Relaxed structures: AgCuIn4

Films of AgCuIn4 with (100) faces were cut to different thicknesses. Each has the bulk's composition, and bare surfaces. The in-plane lattice was held at the bulk's, and all atoms relaxed.

AgCuIn4 (I422), relaxed in PBE:
{"group": "I422", "cell": {"a": 6.87, "c": 5.571}, "sites": [["Ag", "2b", 0, 0, 0.5], ["Cu", "2a", 0, 0, 0], ["In", "8j", 0.1583, 0.3417, 0.25]]}

The (100) surface of AgCuIn4 (I422), 6.9 Å film, relaxed in PBE:
12
Lattice="5.5709 0 0 0 6.8702 0 0 0 18.6111" pbc="T T F"
In 1.63 1.258 6.484
In 3.941 5.612 6.484
Ag 0 3.435 7.587
Cu 2.785 3.435 7.962
In 4.168 1.108 8.579
In 1.403 5.762 8.579
In 1.383 2.327 10.032
In 4.188 4.543 10.032
Cu 0 0 10.649
Ag 2.785 0 11.024
In 4.415 2.177 12.127
In 1.156 4.693 12.127

The (100) surface of AgCuIn4 (I422), 10.3 Å film, relaxed in PBE:
18
Lattice="5.5709 0 0 0 6.8702 0 0 0 22.0465" pbc="T T F"
In 1.801 1.272 6.618
In 3.77 5.598 6.618
Ag 0 3.435 7.525
Cu 2.785 3.435 7.973
In 4.287 1.116 8.663
In 1.284 5.754 8.663
In 1.354 2.291 10.019
In 4.217 4.58 10.019
Cu 0 0 11.023
Ag 2.785 0 11.023
In 4.217 2.291 12.028
In 1.354 4.58 12.028
In 1.284 1.116 13.383
In 4.287 5.754 13.383
Cu 2.785 3.435 14.074
Ag 0 3.435 14.521
In 3.77 1.272 15.429
In 1.801 5.598 15.429

The (100) surface of AgCuIn4 (I422), 13.7 Å film, relaxed in PBE:
24
Lattice="5.5709 0 0 0 6.8702 0 0 0 25.482" pbc="T T F"
In 1.788 1.291 6.486
In 3.783 5.579 6.486
Ag 0 3.435 7.507
Cu 2.785 3.435 7.894
In 4.262 1.077 8.623
In 1.309 5.793 8.623
In 1.355 2.295 9.94
In 4.216 4.575 9.94
Cu 0 0 10.998
Ag 2.785 0 11.027
In 4.179 2.337 12.076
In 1.392 4.533 12.076
In 1.394 1.098 13.406
In 4.177 5.772 13.406
Ag 0 3.435 14.455
Cu 2.785 3.435 14.484
In 4.14 1.14 15.542
In 1.431 5.731 15.542
In 1.477 2.358 16.859
In 4.094 4.512 16.859
Cu 0 0 17.588
Ag 2.785 0 17.975
In 4.574 2.144 18.996
In 0.997 4.726 18.996
